Relaxed structures: W3MoSi8

One point defect at a time was put into W3MoSi8: W vacancy (site 1 of 2); H interstitial. The perfect cell has 36 atoms. Its lattice was held, and the atoms relaxed.

W3MoSi8 (C2/m), relaxed in r2SCAN:
{"group": "C2/m", "cell": {"a": 9.032, "b": 9.077, "c": 4.515, "beta": 119.67}, "sites": [["Mo", "2b", 0, 0.5, 0], ["Si", "4i", 0.1674, 0.5, 0.6646], ["Si", "4i", 0.1676, 0, 0.6654], ["Si", "8j", 0.0825, 0.2501, 0.835], ["W", "2a", 0, 0, 0], ["W", "4f", 0.25, 0.25, 0.5]]}

A neutral W vacancy (site 1 of 2) in W3MoSi8 (C2/m), 36-atom cell, relaxed in r2SCAN:
{"group": "C2/m", "cell": {"a": 15.616, "b": 9.077, "c": 7.848, "beta": 119.85}, "sites": [["Mo", "2b", 0, 0.5, 0], ["Mo", "4i", 0.1665, 0, 0.6689], ["Si", "4i", 0.0001, 0.5, 0.669], ["Si", "4i", 0.0015, 0, 0.3296], ["Si", "4i", 0.1608, 0, 0.3237], ["Si", "4i", 0.1669, 0.5, 0.3334], ["Si", "4i", 0.1672, 0.5, 0.0001], ["Si", "4i", 0.1682, 0, 0.9998], ["Si", "8j", 0.0801, 0.2436, 0.0001], ["Si", "8j", 0.0836, 0.249, 0.6666], ["Si", "8j", 0.2495, 0.2491, 0.6662], ["W", "4e", 0.25, 0.25, 0], ["W", "4i", 0.1667, 0.5, 0.6645], ["W", "8j", 0.0832, 0.2495, 0.3328]]}

A neutral W vacancy (site 1 of 2) in W3MoSi8 (C2/m), 36-atom cell, relaxed in PBE:
{"group": "C2/m", "cell": {"a": 15.737, "b": 9.125, "c": 7.895, "beta": 119.9}, "sites": [["Mo", "2b", 0, 0.5, 0], ["Mo", "4i", 0.1664, 0, 0.669], ["Si", "4i", 0.0003, 0.5, 0.6692], ["Si", "4i", 0.0014, 0, 0.3293], ["Si", "4i", 0.1605, 0, 0.3229], ["Si", "4i", 0.1671, 0.5, 0.0002], ["Si", "4i", 0.1672, 0.5, 0.3335], ["Si", "4i", 0.1678, 0, 0.9996], ["Si", "8j", 0.0801, 0.2432, 0.0001], ["Si", "8j", 0.0835, 0.249, 0.6665], ["Si", "8j", 0.2495, 0.2488, 0.666], ["W", "4e", 0.25, 0.25, 0], ["W", "4i", 0.1667, 0.5, 0.6642], ["W", "8j", 0.0832, 0.2495, 0.3328]]}

A neutral H interstitial in W3MoSi8 (C2/m), 36-atom cell, relaxed in r2SCAN:
37
Lattice="6.8016 0 3.916 6.7468 -4.5385 -3.9299 6.7468 4.5385 -3.9299" pbc="T T T"
Si 11.279 0.131 -6.49
Si 13.504 0.025 -5.247
Si 12.338 -2.24 -4.596
Mo 15.737 0.035 -3.953
W 11.225 0.029 -3.948
H 17.092 -1.104 -3.425
Si 10.111 -2.24 -3.295
Si 14.609 -2.248 -3.303
Si 10.107 2.308 -3.326
Si 8.964 -4.506 -2.637
Si 8.964 0.022 -2.635
Si 13.48 0.034 -2.632
W 7.854 -2.239 -1.979
W 12.369 -2.239 -1.989
W 16.882 -2.242 -1.987
W 7.852 2.3 -1.984
W 12.358 2.298 -1.986
Si 11.258 -4.491 -1.364
Si 6.737 0.03 -1.334
Si 11.267 0.006 -1.333
Si 15.76 0.04 -1.329
Si 10.09 2.2 -0.775
Si 5.597 -2.23 -0.662
Si 10.106 -2.24 -0.673
Si 14.623 -2.241 -0.672
Si 14.619 2.304 -0.679
W 13.503 -4.507 -0.021
Mo 4.476 0.033 -0.023
W 8.994 0.029 -0.019
Mo 13.513 0.033 -0.026
Si 7.877 -2.241 0.629
Si 12.406 -2.212 0.614
Si 12.416 2.28 0.625
Si 6.732 0.026 1.293
Si 11.25 0.03 1.292
W 10.134 -2.236 1.934
Si 9.018 0.033 2.589

A neutral H interstitial in W3MoSi8 (C2/m), 36-atom cell, relaxed in PBE:
37
Lattice="6.8457 0 3.9328 6.7988 -4.5624 -3.9611 6.7988 4.5624 -3.9611" pbc="T T T"
Si 11.372 0.134 -6.542
Si 13.606 0.025 -5.29
Si 12.432 -2.252 -4.638
W 11.308 0.029 -3.984
Mo 15.851 0.036 -3.993
H 17.215 -1.108 -3.465
Si 10.18 2.321 -3.359
Si 10.184 -2.253 -3.325
Si 14.716 -2.259 -3.337
Si 9.034 -4.53 -2.663
Si 9.032 0.021 -2.663
Si 13.581 0.034 -2.662
W 7.911 -2.251 -1.999
W 12.459 -2.251 -2.014
W 17.003 -2.255 -2.015
W 7.91 2.312 -2.004
W 12.447 2.31 -2.011
Si 11.336 -4.516 -1.382
Si 11.347 0.004 -1.352
Si 15.87 0.039 -1.354
Si 6.784 0.031 -1.348
Si 10.165 2.209 -0.795
Si 10.181 -2.253 -0.689
Si 14.729 -2.251 -0.693
Si 5.639 -2.24 -0.672
Si 14.724 2.315 -0.7
W 13.599 -4.531 -0.035
Mo 4.508 0.034 -0.028
W 9.057 0.029 -0.029
Mo 13.609 0.033 -0.041
Si 7.93 -2.254 0.626
Si 12.492 -2.221 0.605
Si 12.5 2.293 0.616
Si 6.78 0.026 1.292
Si 11.332 0.031 1.287
W 10.204 -2.248 1.934
Si 9.077 0.034 2.597
